Relaxed structures from a DFT study of Pd on Ga's site in Ga2O3 (R-3c)

They can include metastable forms and reference structures, such as a clean host or a free molecule. Learned potentials proposed many of the starting structures, and made any amorphous part.

A periodic cell (Ga31O48Pd, charge -1, net moment 2 μB), relaxed in HSE06:
80
Lattice="-4.9855 -8.6352 0 -9.971 0 0 -4.9855 -2.8784 -8.9624" pbc="T T T"
Ga -14.954 -8.636 -8.663
Ga -9.967 -8.62 -8.673
Ga -12.448 -4.328 -8.673
Ga -7.491 -4.326 -8.674
O -8.88 -9.941 -7.902
O -14.135 -4.607 -7.901
O -6.892 -2.723 -7.902
O -14.016 -10.06 -7.835
O -11.695 -8.759 -7.841
O -16.654 -8.735 -7.835
O -14.191 -7.113 -7.835
O -9.204 -7.049 -7.846
O -11.47 -5.774 -7.848
O -6.503 -5.752 -7.841
O -9.231 -4.446 -7.846
O -11.707 -2.758 -7.841
Ga -12.465 -7.203 -7.02
Ga -7.469 -7.197 -7.02
Ga -9.973 -2.873 -7.02
Pd -4.983 -2.88 -7.022
Ga -17.454 -10.069 -6.444
Ga -12.464 -10.084 -6.443
Ga -14.945 -5.757 -6.444
Ga -9.969 -5.758 -6.436
O -15.711 -10.206 -5.597
O -13.219 -8.511 -5.597
O -8.234 -8.502 -5.595
O -15.934 -7.198 -5.597
O -10.95 -7.189 -5.601
O -13.211 -5.893 -5.596
O -8.239 -5.893 -5.602
O -10.719 -4.196 -5.601
O -8.463 -2.885 -5.596
O -10.796 -10.148 -5.506
O -5.754 -4.283 -5.506
O -13.355 -2.847 -5.504
Ga -14.954 -8.636 -4.785
Ga -9.972 -8.619 -4.767
Ga -12.445 -4.329 -4.768
Ga -7.49 -4.33 -4.767
Ga -12.467 -7.197 -4.19
Ga -7.473 -7.201 -4.19
Ga -9.965 -2.876 -4.189
Ga -4.983 -2.879 -4.224
O -6.494 -8.638 -3.365
O -14.198 -7.325 -3.364
O -9.217 -7.318 -3.371
O -11.696 -5.626 -3.371
O -8.992 -4.329 -3.371
O -3.994 -4.308 -3.356
O -6.714 -3.019 -3.356
O -9.214 -1.307 -3.364
O -4.238 -1.307 -3.355
O -11.497 -8.616 -3.329
O -6.73 -5.65 -3.327
O -11.678 -3.004 -3.327
Ga -9.969 -5.759 -2.533
Ga -4.97 -5.753 -2.546
Ga -7.477 -1.454 -2.546
Ga -2.5 -1.432 -2.545
Ga -9.986 -8.639 -1.95
Ga -12.454 -4.304 -1.95
Ga -7.465 -4.332 -1.951
Ga -14.954 -8.636 -1.936
O -8.257 -8.765 -1.165
O -13.428 -5.738 -1.165
O -8.222 -2.774 -1.167
O -13.22 -8.774 -1.119
O -10.736 -7.067 -1.124
O -5.735 -7.069 -1.119
O -8.455 -5.768 -1.124
O -5.731 -4.452 -1.118
O -10.715 -4.443 -1.125
O -3.25 -2.746 -1.117
O -10.953 -1.435 -1.117
O -5.969 -1.447 -1.116
Ga -12.472 -7.179 -0.304
Ga -7.488 -7.214 -0.304
Ga -9.946 -2.881 -0.303
Ga -4.983 -2.881 -0.295

A periodic cell (Ga31O48Pd, charge +3), relaxed in HSE06:
80
Lattice="-4.9855 -8.6352 0 -9.971 0 0 -4.9855 -2.8784 -8.9624" pbc="T T T"
Ga -12.264 -4.262 -8.765
Ga -14.936 -8.608 -8.679
Ga -10.005 -8.607 -8.667
Ga -7.459 -4.29 -8.672
O -11.608 -2.644 -7.967
O -13.987 -10.046 -7.859
O -16.695 -8.664 -7.915
O -11.735 -8.723 -7.851
O -9.197 -7.047 -7.864
O -11.451 -5.729 -7.855
O -9.183 -4.439 -7.855
O -9.031 -10.027 -7.799
O -14.207 -6.96 -7.839
O -6.387 -5.657 -7.802
O -6.786 -2.684 -7.779
O -13.681 -4.12 -7.292
Ga -12.451 -7.157 -7.034
Ga -7.482 -7.122 -7.031
Ga -9.951 -2.889 -7.034
Pd -5.086 -2.769 -6.827
Ga -17.334 -9.93 -6.62
Ga -12.593 -10.013 -6.437
Ga -9.976 -5.769 -6.437
Ga -14.981 -5.845 -6.316
O -13.29 -3.326 -6.174
O -15.754 -10.216 -5.632
O -10.858 -10.178 -5.555
O -8.237 -8.553 -5.632
O -13.287 -8.497 -5.589
O -15.978 -7.233 -5.58
O -10.963 -7.205 -5.612
O -13.241 -5.949 -5.56
O -8.238 -5.902 -5.618
O -10.741 -4.217 -5.614
O -8.503 -2.876 -5.594
O -5.748 -4.15 -5.543
Ga -9.95 -8.61 -4.798
Ga -7.579 -4.333 -4.756
Ga -14.997 -8.676 -4.737
Ga -12.381 -4.49 -4.689
Ga -12.496 -7.275 -4.183
Ga -7.472 -7.212 -4.173
Ga -10.005 -2.893 -4.203
Ga -5.128 -2.939 -3.9
O -4.215 -1.387 -3.455
O -11.48 -8.676 -3.375
O -9.206 -7.365 -3.379
O -6.735 -5.615 -3.383
O -9.032 -4.326 -3.352
O -4.017 -4.342 -3.396
O -11.756 -3.036 -3.42
O -6.52 -8.66 -3.341
O -14.223 -7.354 -3.33
O -11.732 -5.695 -3.335
O -6.846 -3.01 -3.301
O -9.271 -1.331 -3.347
Ga -9.971 -5.788 -2.566
Ga -2.505 -1.463 -2.558
Ga -7.549 -1.4 -2.551
Ga -5.02 -5.795 -2.529
Ga -9.95 -8.628 -1.953
Ga -14.986 -8.629 -1.92
Ga -12.487 -4.341 -1.932
Ga -7.5 -4.293 -1.898
O -10.695 -7.057 -1.173
O -10.754 -4.477 -1.154
O -5.907 -1.465 -1.179
O -13.22 -8.77 -1.103
O -8.214 -8.768 -1.129
O -5.762 -7.064 -1.101
O -13.469 -5.765 -1.125
O -8.476 -5.722 -1.117
O -5.736 -4.429 -1.146
O -3.212 -2.753 -1.14
O -8.258 -2.696 -1.028
O -10.912 -1.43 -1.041
Ga -12.425 -7.176 -0.431
Ga -10.023 -2.967 -0.392
Ga -7.497 -7.155 -0.323
Ga -4.931 -2.893 -0.294

A periodic cell (Ga31O48Pd, charge -3), relaxed in HSE06:
80
Lattice="-4.9855 -8.6352 0 -9.971 0 0 -4.9855 -2.8784 -8.9624" pbc="T T T"
Ga -14.895 -8.61 -8.659
Ga -7.517 -4.406 -8.691
Ga -10.007 -8.75 -8.603
Ga -12.458 -4.317 -8.63
Pd -10.071 -11.098 -7.911
O -14.135 -4.627 -7.889
O -7.087 -2.814 -7.874
O -14.034 -10.061 -7.839
O -18.528 -9.816 -7.837
O -16.52 -8.689 -7.816
O -11.808 -8.726 -7.836
O -14.185 -7.089 -7.834
O -9.222 -7.114 -7.831
O -11.48 -5.79 -7.829
O -6.515 -5.783 -7.843
O -9.249 -4.506 -7.839
O -11.625 -2.801 -7.828
Ga -12.504 -7.187 -6.985
Ga -7.449 -7.248 -7.017
Ga -9.92 -2.896 -7.011
Ga -17.434 -10.155 -6.367
Ga -12.384 -10.108 -6.433
Ga -9.966 -5.784 -6.433
Ga -14.958 -5.636 -6.443
O -15.693 -10.215 -5.563
O -13.219 -8.533 -5.568
O -8.197 -8.506 -5.569
O -15.904 -7.164 -5.573
O -10.948 -7.196 -5.578
O -13.213 -5.902 -5.58
O -8.243 -5.905 -5.609
O -10.704 -4.222 -5.579
O -8.47 -2.882 -5.575
O -10.797 -10.112 -5.453
O -5.793 -4.255 -5.508
O -13.325 -2.893 -5.474
Ga -9.949 -8.626 -4.758
Ga -12.438 -4.339 -4.75
Ga -7.484 -4.339 -4.771
Ga -14.951 -8.625 -4.745
Ga -4.982 -2.888 -4.408
Ga -12.468 -7.221 -4.174
Ga -7.453 -7.208 -4.193
Ga -9.955 -2.869 -4.172
O -6.494 -8.661 -3.381
O -9.204 -7.32 -3.375
O -11.694 -5.649 -3.357
O -6.752 -5.632 -3.357
O -9 -4.333 -3.366
O -4.005 -4.325 -3.356
O -6.708 -3.022 -3.353
O -4.23 -1.328 -3.365
O -11.491 -8.616 -3.298
O -14.187 -7.335 -3.346
O -11.666 -3.027 -3.309
O -9.211 -1.313 -3.321
Ga -4.986 -5.753 -2.554
Ga -2.499 -1.448 -2.571
Ga -9.961 -5.768 -2.529
Ga -7.464 -1.474 -2.536
Ga -9.987 -8.685 -1.965
Ga -7.455 -4.337 -1.963
Ga -12.47 -4.33 -1.947
Ga -14.95 -8.632 -1.809
O -5.874 -7.035 -1.3
O -8.27 -8.798 -1.187
O -13.433 -5.775 -1.164
O -8.219 -2.791 -1.161
O -13.155 -8.774 -1.12
O -10.694 -7.084 -1.142
O -8.465 -5.769 -1.134
O -5.745 -4.484 -1.099
O -10.716 -4.449 -1.137
O -3.274 -2.785 -1.108
O -10.979 -1.489 -1.137
O -5.958 -1.483 -1.107
Ga -12.375 -7.163 -0.298
Ga -7.526 -7.249 -0.292
Ga -9.934 -2.893 -0.276
Ga -5.011 -2.939 -0.28

A periodic cell (Ga31O48Pd, charge -2, net moment 1 μB), relaxed in HSE06:
80
Lattice="-4.9855 -8.6352 0 -9.971 0 0 -4.9855 -2.8784 -8.9624" pbc="T T T"
Ga -14.932 -8.624 -8.661
Ga -9.956 -8.618 -8.667
Ga -12.442 -4.317 -8.672
Ga -7.494 -4.336 -8.677
O -8.77 -9.807 -7.911
O -11.466 -5.776 -7.851
O -14.11 -4.655 -7.928
O -7.003 -2.728 -7.921
O -14.032 -10.043 -7.826
O -11.691 -8.755 -7.849
O -16.596 -8.708 -7.827
O -14.181 -7.114 -7.833
O -9.192 -7.032 -7.845
O -6.501 -5.749 -7.836
O -9.241 -4.447 -7.849
O -11.692 -2.757 -7.845
Pd -4.998 -2.887 -7.205
Ga -12.467 -7.203 -7.023
Ga -7.451 -7.208 -7.017
Ga -9.966 -2.865 -7.02
Ga -12.44 -10.104 -6.455
Ga -17.481 -10.091 -6.446
Ga -9.963 -5.759 -6.44
Ga -14.948 -5.698 -6.439
O -15.714 -10.207 -5.594
O -13.211 -8.52 -5.599
O -8.223 -8.497 -5.585
O -15.925 -7.19 -5.591
O -10.943 -7.194 -5.607
O -13.2 -5.896 -5.598
O -8.24 -5.896 -5.597
O -10.709 -4.2 -5.601
O -8.462 -2.887 -5.587
O -10.79 -10.148 -5.524
O -13.314 -2.852 -5.468
O -5.756 -4.382 -5.352
Ga -14.951 -8.634 -4.796
Ga -9.97 -8.636 -4.78
Ga -12.436 -4.328 -4.766
Ga -7.497 -4.337 -4.75
Ga -4.977 -2.9 -4.32
Ga -12.464 -7.198 -4.198
Ga -7.468 -7.206 -4.19
Ga -9.96 -2.869 -4.193
O -6.485 -8.64 -3.364
O -14.195 -7.325 -3.367
O -9.219 -7.316 -3.378
O -11.682 -5.63 -3.381
O -8.991 -4.33 -3.372
O -6.704 -3.017 -3.352
O -9.208 -1.303 -3.363
O -4.245 -1.318 -3.37
O -11.499 -8.616 -3.334
O -6.749 -5.685 -3.267
O -3.974 -4.302 -3.343
O -11.654 -3.002 -3.308
Ga -4.961 -5.743 -2.555
Ga -7.47 -1.461 -2.553
Ga -2.507 -1.432 -2.56
Ga -9.964 -5.762 -2.534
Ga -9.987 -8.643 -1.972
Ga -12.45 -4.295 -1.96
Ga -14.948 -8.637 -1.924
Ga -7.453 -4.333 -1.949
O -8.262 -8.765 -1.199
O -13.416 -5.728 -1.192
O -8.216 -2.778 -1.182
O -13.205 -8.766 -1.123
O -10.727 -7.067 -1.137
O -5.723 -7.072 -1.106
O -8.455 -5.767 -1.119
O -10.71 -4.44 -1.132
O -5.722 -4.449 -1.112
O -3.248 -2.739 -1.115
O -10.95 -1.439 -1.119
O -5.966 -1.444 -1.118
Ga -12.451 -7.153 -0.305
Ga -7.491 -7.223 -0.31
Ga -9.937 -2.886 -0.304
Ga -4.983 -2.878 -0.295

A periodic cell (Ga31O48Pd, charge +3), relaxed in DD-RSH-CAM:
80
Lattice="-4.9855 -8.6352 0 -9.971 0 0 -4.9855 -2.8784 -8.9624" pbc="T T T"
Ga -12.265 -4.259 -8.758
Ga -14.935 -8.61 -8.683
Ga -10.002 -8.608 -8.669
Ga -7.456 -4.285 -8.678
O -11.611 -2.639 -7.962
O -13.984 -10.045 -7.858
O -16.692 -8.662 -7.914
O -11.737 -8.72 -7.855
O -9.197 -7.044 -7.865
O -11.451 -5.728 -7.854
O -9.18 -4.437 -7.858
O -9.038 -10.025 -7.791
O -14.209 -6.958 -7.839
O -6.388 -5.658 -7.804
O -6.771 -2.685 -7.773
O -13.686 -4.103 -7.286
Ga -12.451 -7.156 -7.03
Ga -7.483 -7.122 -7.024
Ga -9.949 -2.888 -7.031
Pd -5.084 -2.754 -6.814
Ga -17.331 -9.921 -6.626
Ga -12.588 -10.015 -6.443
Ga -9.976 -5.767 -6.445
Ga -14.983 -5.847 -6.32
O -13.302 -3.324 -6.178
O -15.752 -10.214 -5.636
O -10.854 -10.173 -5.565
O -13.284 -8.501 -5.588
O -8.237 -8.549 -5.631
O -15.977 -7.231 -5.578
O -10.962 -7.204 -5.614
O -13.241 -5.949 -5.565
O -8.239 -5.901 -5.621
O -10.739 -4.217 -5.616
O -8.503 -2.876 -5.595
O -5.748 -4.141 -5.544
Ga -9.951 -8.609 -4.791
Ga -7.581 -4.335 -4.752
Ga -14.996 -8.676 -4.735
Ga -12.378 -4.494 -4.695
Ga -12.497 -7.277 -4.193
Ga -7.472 -7.213 -4.18
Ga -10.005 -2.893 -4.212
Ga -5.129 -2.949 -3.888
O -11.482 -8.674 -3.373
O -9.207 -7.368 -3.379
O -6.738 -5.617 -3.381
O -9.031 -4.327 -3.356
O -4.016 -4.347 -3.391
O -11.756 -3.041 -3.424
O -4.222 -1.391 -3.448
O -6.519 -8.662 -3.343
O -14.224 -7.358 -3.332
O -11.732 -5.694 -3.341
O -6.846 -3.012 -3.294
O -9.271 -1.331 -3.348
Ga -9.971 -5.789 -2.562
Ga -2.506 -1.466 -2.557
Ga -5.021 -5.801 -2.522
Ga -7.55 -1.4 -2.545
Ga -9.951 -8.63 -1.955
Ga -14.987 -8.632 -1.927
Ga -12.491 -4.342 -1.939
Ga -7.5 -4.295 -1.901
O -10.695 -7.057 -1.173
O -10.756 -4.481 -1.157
O -5.912 -1.461 -1.169
O -13.218 -8.772 -1.104
O -8.213 -8.768 -1.129
O -5.76 -7.065 -1.103
O -13.467 -5.769 -1.127
O -8.477 -5.726 -1.117
O -5.735 -4.433 -1.144
O -3.214 -2.753 -1.143
O -8.26 -2.696 -1.028
O -10.913 -1.434 -1.045
Ga -12.423 -7.178 -0.428
Ga -10.025 -2.973 -0.394
Ga -7.494 -7.156 -0.315
Ga -4.931 -2.892 -0.287

A periodic cell (Ga31O48Pd, charge +2, net moment 1 μB), relaxed in DD-RSH-CAM:
80
Lattice="-4.9855 -8.6352 0 -9.971 0 0 -4.9855 -2.8784 -8.9624" pbc="T T T"
Ga -7.53 -4.457 -8.775
Ga -14.98 -8.621 -8.68
Ga -9.987 -8.65 -8.655
Ga -12.448 -4.3 -8.677
O -13.935 -10.074 -7.868
O -14.194 -7.056 -7.854
O -6.492 -5.774 -7.856
O -11.479 -5.748 -7.851
O -9.202 -4.456 -7.862
O -11.694 -2.732 -7.851
O -8.989 -10.088 -7.806
O -16.699 -8.758 -7.849
O -11.73 -8.798 -7.827
O -9.227 -7.074 -7.846
O -14.164 -4.44 -7.795
O -6.59 -2.909 -7.85
Ga -12.449 -7.163 -7.018
Ga -7.493 -7.19 -7.013
Ga -9.949 -2.888 -7.044
Pd -4.937 -2.898 -6.827
Ga -17.385 -10.029 -6.455
Ga -12.527 -9.943 -6.388
Ga -14.941 -5.817 -6.442
Ga -9.965 -5.758 -6.433
O -8.378 -2.867 -5.7
O -15.675 -10.2 -5.611
O -10.747 -10.207 -5.611
O -8.227 -8.504 -5.6
O -13.254 -8.447 -5.576
O -15.943 -7.197 -5.599
O -10.952 -7.195 -5.61
O -13.211 -5.879 -5.6
O -8.227 -5.877 -5.612
O -10.709 -4.177 -5.614
O -5.695 -4.21 -5.58
O -13.429 -2.836 -5.587
Ga -9.948 -8.595 -4.763
Ga -12.436 -4.35 -4.764
Ga -7.509 -4.309 -4.77
Ga -14.979 -8.621 -4.74
Ga -12.475 -7.197 -4.175
Ga -7.475 -7.179 -4.195
Ga -9.997 -2.863 -4.199
Ga -4.987 -2.878 -4.026
O -11.48 -8.641 -3.381
O -6.502 -8.623 -3.355
O -9.206 -7.318 -3.359
O -11.716 -5.625 -3.363
O -6.722 -5.609 -3.371
O -8.998 -4.29 -3.394
O -11.731 -3.005 -3.394
O -6.738 -2.993 -3.358
O -9.224 -1.31 -3.369
O -4.227 -1.293 -3.358
O -14.214 -7.319 -3.33
O -4.004 -4.327 -3.349
Ga -9.977 -5.744 -2.559
Ga -2.482 -1.434 -2.575
Ga -4.998 -5.76 -2.524
Ga -7.498 -1.414 -2.527
Ga -7.488 -4.283 -1.961
Ga -14.967 -8.635 -1.934
Ga -9.975 -8.634 -1.939
Ga -12.479 -4.345 -1.943
O -8.496 -5.701 -1.156
O -3.287 -2.774 -1.156
O -13.23 -8.766 -1.114
O -8.226 -8.765 -1.101
O -10.722 -7.065 -1.125
O -13.472 -5.781 -1.105
O -10.746 -4.451 -1.135
O -5.765 -4.473 -1.121
O -8.247 -2.735 -1.113
O -10.965 -1.455 -1.123
O -5.971 -1.443 -1.13
O -5.789 -7.114 -1.048
Ga -7.571 -7.117 -0.385
Ga -12.452 -7.205 -0.319
Ga -9.978 -2.896 -0.318
Ga -5.026 -2.903 -0.291

A periodic cell (Ga31O48Pd, charge +1), relaxed in DD-RSH-CAM:
80
Lattice="-4.9855 -8.6352 0 -9.971 0 0 -4.9855 -2.8784 -8.9624" pbc="T T T"
Ga -14.954 -8.636 -8.684
Ga -9.983 -8.63 -8.679
Ga -12.449 -4.309 -8.68
Ga -7.474 -4.334 -8.68
O -13.972 -10.082 -7.853
O -16.696 -8.759 -7.854
O -14.193 -7.062 -7.854
O -9.001 -10.07 -7.83
O -11.712 -8.768 -7.847
O -9.217 -7.069 -7.846
O -11.481 -5.753 -7.848
O -6.487 -5.762 -7.848
O -14.185 -4.44 -7.828
O -9.207 -4.448 -7.846
O -6.718 -2.763 -7.83
O -11.706 -2.74 -7.847
Ga -12.45 -7.193 -7.02
Ga -7.485 -7.188 -7.02
Ga -9.971 -2.891 -7.02
Pd -4.984 -2.881 -6.871
Ga -12.508 -10.059 -6.454
Ga -17.409 -10.043 -6.455
Ga -14.945 -5.807 -6.454
Ga -9.968 -5.759 -6.436
O -15.704 -10.203 -5.607
O -10.744 -10.211 -5.604
O -13.225 -8.505 -5.606
O -8.231 -8.511 -5.607
O -15.934 -7.204 -5.605
O -10.946 -7.2 -5.606
O -13.219 -5.891 -5.607
O -8.23 -5.884 -5.607
O -10.731 -4.194 -5.608
O -5.724 -4.202 -5.603
O -13.44 -2.859 -5.602
O -8.457 -2.877 -5.606
Ga -14.954 -8.637 -4.762
Ga -9.946 -8.606 -4.762
Ga -12.446 -4.355 -4.762
Ga -7.514 -4.315 -4.761
Ga -12.462 -7.21 -4.194
Ga -7.464 -7.191 -4.194
Ga -9.979 -2.872 -4.194
Ga -4.983 -2.879 -4.066
O -11.471 -8.65 -3.382
O -6.495 -8.632 -3.361
O -14.194 -7.326 -3.36
O -9.201 -7.323 -3.363
O -11.71 -5.637 -3.363
O -6.714 -5.612 -3.382
O -8.995 -4.31 -3.364
O -4.003 -4.329 -3.36
O -11.72 -3.009 -3.381
O -6.727 -3.003 -3.359
O -9.216 -1.311 -3.36
O -4.217 -1.306 -3.359
Ga -9.969 -5.758 -2.543
Ga -4.989 -5.772 -2.53
Ga -7.485 -1.429 -2.53
Ga -2.476 -1.439 -2.531
Ga -14.954 -8.637 -1.943
Ga -9.961 -8.636 -1.941
Ga -12.465 -4.327 -1.941
Ga -7.481 -4.313 -1.941
O -13.215 -8.765 -1.124
O -8.224 -8.766 -1.114
O -10.72 -7.072 -1.13
O -5.745 -7.069 -1.125
O -13.445 -5.767 -1.112
O -8.459 -5.753 -1.13
O -10.728 -4.455 -1.131
O -5.742 -4.447 -1.129
O -3.249 -2.757 -1.129
O -8.239 -2.745 -1.115
O -10.949 -1.445 -1.124
O -5.959 -1.441 -1.128
Ga -12.45 -7.203 -0.316
Ga -7.478 -7.185 -0.317
Ga -9.979 -2.888 -0.317
Ga -4.983 -2.881 -0.29

A periodic cell (Ga31O48Pd, net moment 1 μB), relaxed in DD-RSH-CAM:
80
Lattice="-4.9855 -8.6352 0 -9.971 0 0 -4.9855 -2.8784 -8.9624" pbc="T T T"
Ga -14.968 -8.626 -8.674
Ga -9.983 -8.636 -8.675
Ga -12.448 -4.314 -8.682
Ga -7.5 -4.323 -8.68
O -8.96 -10.046 -7.859
O -14.173 -4.474 -7.862
O -6.885 -2.722 -7.902
O -14.027 -10.053 -7.844
O -16.693 -8.755 -7.84
O -11.712 -8.757 -7.849
O -14.194 -7.062 -7.847
O -9.217 -7.067 -7.845
O -11.484 -5.76 -7.848
O -6.497 -5.752 -7.845
O -9.234 -4.452 -7.846
O -11.712 -2.75 -7.832
Ga -12.455 -7.197 -7.019
Ga -7.48 -7.192 -7.02
Ga -9.974 -2.88 -7.015
Pd -4.974 -2.885 -6.921
Ga -12.494 -10.076 -6.476
Ga -17.429 -10.073 -6.421
Ga -14.941 -5.791 -6.449
Ga -9.965 -5.757 -6.436
O -15.698 -10.206 -5.593
O -10.737 -10.199 -5.62
O -13.218 -8.512 -5.608
O -8.23 -8.506 -5.605
O -15.93 -7.202 -5.604
O -10.944 -7.198 -5.606
O -13.211 -5.89 -5.601
O -8.224 -5.884 -5.608
O -10.711 -4.198 -5.595
O -5.723 -4.217 -5.598
O -8.455 -2.879 -5.6
O -13.339 -2.846 -5.464
Ga -14.948 -8.638 -4.77
Ga -9.955 -8.621 -4.776
Ga -7.488 -4.314 -4.77
Ga -12.427 -4.342 -4.748
Ga -12.46 -7.205 -4.197
Ga -7.469 -7.194 -4.194
Ga -9.966 -2.874 -4.185
Ga -4.947 -2.886 -4.144
O -11.479 -8.646 -3.379
O -6.492 -8.634 -3.367
O -14.191 -7.327 -3.363
O -9.211 -7.316 -3.376
O -11.7 -5.635 -3.363
O -6.712 -5.624 -3.371
O -8.982 -4.318 -3.363
O -6.704 -3.009 -3.373
O -9.208 -1.309 -3.359
O -4.233 -1.301 -3.361
O -3.995 -4.332 -3.342
O -11.678 -3.011 -3.318
Ga -9.964 -5.759 -2.536
Ga -4.979 -5.768 -2.529
Ga -7.476 -1.446 -2.539
Ga -2.489 -1.433 -2.537
Ga -9.982 -8.636 -1.959
Ga -14.953 -8.637 -1.943
Ga -12.46 -4.317 -1.935
Ga -7.476 -4.325 -1.95
O -8.257 -8.771 -1.163
O -13.214 -8.768 -1.125
O -10.738 -7.072 -1.133
O -5.742 -7.069 -1.128
O -13.44 -5.757 -1.121
O -8.46 -5.764 -1.129
O -10.722 -4.452 -1.115
O -5.743 -4.45 -1.124
O -8.234 -2.757 -1.135
O -3.256 -2.752 -1.117
O -10.954 -1.431 -1.116
O -5.97 -1.445 -1.127
Ga -12.464 -7.198 -0.295
Ga -7.495 -7.215 -0.314
Ga -9.973 -2.871 -0.307
Ga -4.991 -2.884 -0.291

A periodic cell (Ga31O48Pd, charge -1, net moment 2 μB), relaxed in DD-RSH-CAM:
80
Lattice="-4.9855 -8.6352 0 -9.971 0 0 -4.9855 -2.8784 -8.9624" pbc="T T T"
Ga -14.954 -8.636 -8.665
Ga -9.968 -8.617 -8.678
Ga -12.445 -4.328 -8.678
Ga -7.492 -4.327 -8.678
O -8.873 -9.932 -7.909
O -14.13 -4.619 -7.908
O -6.902 -2.721 -7.908
O -14.019 -10.059 -7.834
O -11.696 -8.759 -7.839
O -16.654 -8.732 -7.834
O -14.189 -7.113 -7.834
O -9.204 -7.048 -7.845
O -11.47 -5.774 -7.847
O -6.502 -5.753 -7.84
O -9.231 -4.447 -7.845
O -11.706 -2.756 -7.84
Ga -12.463 -7.204 -7.015
Ga -7.469 -7.195 -7.015
Ga -9.974 -2.874 -7.015
Pd -4.983 -2.88 -7.021
Ga -17.453 -10.068 -6.445
Ga -12.466 -10.085 -6.445
Ga -14.945 -5.758 -6.445
Ga -9.969 -5.758 -6.437
O -15.71 -10.205 -5.597
O -13.221 -8.511 -5.596
O -8.234 -8.501 -5.596
O -15.933 -7.199 -5.596
O -10.949 -7.19 -5.599
O -13.21 -5.893 -5.596
O -8.238 -5.893 -5.6
O -10.72 -4.196 -5.6
O -8.464 -2.885 -5.594
O -10.795 -10.147 -5.507
O -5.756 -4.282 -5.507
O -13.356 -2.849 -5.506
Ga -14.955 -8.637 -4.779
Ga -9.971 -8.62 -4.763
Ga -12.446 -4.326 -4.763
Ga -7.489 -4.33 -4.763
Ga -12.466 -7.197 -4.193
Ga -7.474 -7.201 -4.193
Ga -9.967 -2.875 -4.193
Ga -4.983 -2.879 -4.225
O -6.494 -8.636 -3.364
O -14.198 -7.325 -3.363
O -9.218 -7.317 -3.372
O -11.696 -5.625 -3.372
O -8.991 -4.328 -3.373
O -3.995 -4.31 -3.356
O -6.714 -3.018 -3.355
O -9.213 -1.308 -3.363
O -4.239 -1.307 -3.355
O -11.497 -8.618 -3.329
O -6.728 -5.65 -3.328
O -11.68 -3.002 -3.327
Ga -9.969 -5.758 -2.531
Ga -4.969 -5.753 -2.54
Ga -7.479 -1.455 -2.54
Ga -2.501 -1.43 -2.54
Ga -9.988 -8.639 -1.956
Ga -12.453 -4.301 -1.956
Ga -7.465 -4.336 -1.956
Ga -14.954 -8.637 -1.939
O -8.26 -8.766 -1.167
O -13.427 -5.734 -1.166
O -8.22 -2.778 -1.168
O -13.221 -8.774 -1.118
O -10.736 -7.066 -1.125
O -5.734 -7.07 -1.119
O -8.456 -5.77 -1.124
O -5.731 -4.451 -1.117
O -10.715 -4.444 -1.125
O -3.251 -2.746 -1.117
O -10.953 -1.435 -1.117
O -5.968 -1.448 -1.116
Ga -12.472 -7.178 -0.302
Ga -7.488 -7.217 -0.302
Ga -9.946 -2.881 -0.302
Ga -4.983 -2.88 -0.29

A periodic cell (Ga31O48Pd, charge -2, net moment 1 μB), relaxed in DD-RSH-CAM:
80
Lattice="-4.9855 -8.6352 0 -9.971 0 0 -4.9855 -2.8784 -8.9624" pbc="T T T"
Ga -14.931 -8.624 -8.661
Ga -9.957 -8.612 -8.672
Ga -12.441 -4.32 -8.677
Ga -7.496 -4.341 -8.68
O -8.756 -9.787 -7.917
O -14.104 -4.68 -7.932
O -7.014 -2.726 -7.928
O -14.036 -10.045 -7.826
O -11.689 -8.759 -7.844
O -16.59 -8.7 -7.827
O -14.174 -7.121 -7.834
O -9.192 -7.029 -7.844
O -11.465 -5.777 -7.849
O -6.498 -5.748 -7.832
O -9.242 -4.446 -7.847
O -11.698 -2.757 -7.841
Pd -4.994 -2.881 -7.221
Ga -12.465 -7.206 -7.017
Ga -7.449 -7.206 -7.013
Ga -9.97 -2.863 -7.016
Ga -12.44 -10.107 -6.455
Ga -17.481 -10.089 -6.445
Ga -9.961 -5.76 -6.442
Ga -14.949 -5.702 -6.437
O -15.713 -10.207 -5.591
O -13.212 -8.52 -5.597
O -8.224 -8.497 -5.584
O -15.926 -7.194 -5.589
O -10.942 -7.194 -5.604
O -13.2 -5.896 -5.597
O -8.238 -5.894 -5.593
O -10.71 -4.2 -5.6
O -8.464 -2.888 -5.587
O -10.794 -10.144 -5.513
O -13.319 -2.854 -5.47
O -5.759 -4.373 -5.366
Ga -14.951 -8.635 -4.791
Ga -9.97 -8.635 -4.773
Ga -12.436 -4.327 -4.762
Ga -7.495 -4.336 -4.746
Ga -4.98 -2.9 -4.328
Ga -12.464 -7.198 -4.201
Ga -7.469 -7.205 -4.193
Ga -9.961 -2.87 -4.197
O -6.487 -8.64 -3.363
O -14.194 -7.325 -3.366
O -9.22 -7.315 -3.378
O -11.68 -5.629 -3.385
O -8.99 -4.333 -3.376
O -6.71 -3.018 -3.352
O -9.207 -1.305 -3.362
O -4.245 -1.314 -3.371
O -11.501 -8.616 -3.328
O -6.741 -5.684 -3.27
O -3.973 -4.304 -3.348
O -11.658 -2.997 -3.309
Ga -4.956 -5.743 -2.551
Ga -2.51 -1.428 -2.554
Ga -9.964 -5.761 -2.531
Ga -7.472 -1.464 -2.546
Ga -9.991 -8.644 -1.977
Ga -12.45 -4.291 -1.969
Ga -7.45 -4.34 -1.957
Ga -14.948 -8.638 -1.929
O -8.267 -8.765 -1.202
O -13.413 -5.723 -1.199
O -8.212 -2.787 -1.187
O -13.212 -8.767 -1.116
O -10.73 -7.065 -1.138
O -5.719 -7.075 -1.103
O -8.454 -5.771 -1.119
O -10.709 -4.439 -1.134
O -5.72 -4.449 -1.11
O -3.248 -2.739 -1.113
O -10.95 -1.435 -1.115
O -5.966 -1.446 -1.115
Ga -7.491 -7.227 -0.31
Ga -12.452 -7.149 -0.304
Ga -9.934 -2.888 -0.303
Ga -4.982 -2.877 -0.287
